Crystal record: TaW5Mo6 (Immm)

The starting structure is a calculated one from the Alexandria database (agm006131220).

How was it computed?
Structure relaxed by r2SCAN in our DFT code. Also run on that structure: the hybrid HSE06 (our DFT code). Relaxed separately: PBEsol (our DFT code) and the machine-learned potential SevenNet-l3i5.

Computing times, on virtual CPUs of a shared AMD EPYC server
Method | k-points | One run
r2SCAN (our DFT code) | 7×7×7 | 1.9 min on 1 CPU
r2SCAN (VASP) | 7×7×7 | not given
PBEsol (our DFT code) | 7×7×7 | 81 s on 1 CPU
r2SCAN+SOC (our DFT code) | 7×7×7 | 95 s on 4 CPUs
HSE06 (our DFT code) | 7×7×7 | 1.7 min on 16 CPUs
SevenNet-l3i5 | n/a | under 1 s on 1 CPU
One run is the wall time to compute the 12-atom cell from scratch, at fixed geometry with those k-points, plus any analysis of its bands, orbitals and charges, which differs between methods.

HSE06 tends to make a metal's bands too wide and its moments too large, so a GGA is often nearer to measurement. The density of states is a broadened average over interpolated bands, and can be 20% or more from the value at the Fermi level itself.

Where are the atoms?
data_TaW5Mo6
_symmetry_space_group_name_H-M 'Immm'
_symmetry_Int_Tables_number 71
_cell_length_a 4.477
_cell_length_b 6.336
_cell_length_c 13.459
_cell_angle_alpha 90
_cell_angle_beta 90
_cell_angle_gamma 90
loop_
_atom_site_label
_atom_site_fract_x
_atom_site_fract_y
_atom_site_fract_z
Mo1 0 0.2476 0.5
Mo2 0 0.2511 0.1678
Ta1 0 0 0
W1 0 0.5 0
W2 0 0 0.3334
W3 0.5 0 0.1672

What does the calculation predict?
Property | r2SCAN | HSE06 | PBEsol | SevenNet-l3i5
Formation energy (eV/atom) | −0.060 | n/a | −0.061 | −0.099
Volume per atom (Å³) | 15.91 | n/a | 15.63 | 16.15
Bulk modulus (GPa) | n/a | n/a | 293 | 277
Density of states within 0.4 eV of E_F (states/eV per atom) | 0.45 | 0.37 | 0.50 | n/a
Shear modulus (GPa) | n/a | n/a | 138 | 66
Debye temperature from elasticity (K) | n/a | n/a | 406 | 285
Highest phonon at Γ (cm⁻¹) | n/a | n/a | 265 | 220

It has no band gap in r2SCAN, and the states at the Fermi level are mainly Mo d and W d. It has none in HSE06 either.

What is known of its stability?
At 0 K, PBEsol finds no imaginary vibration at the zone centre.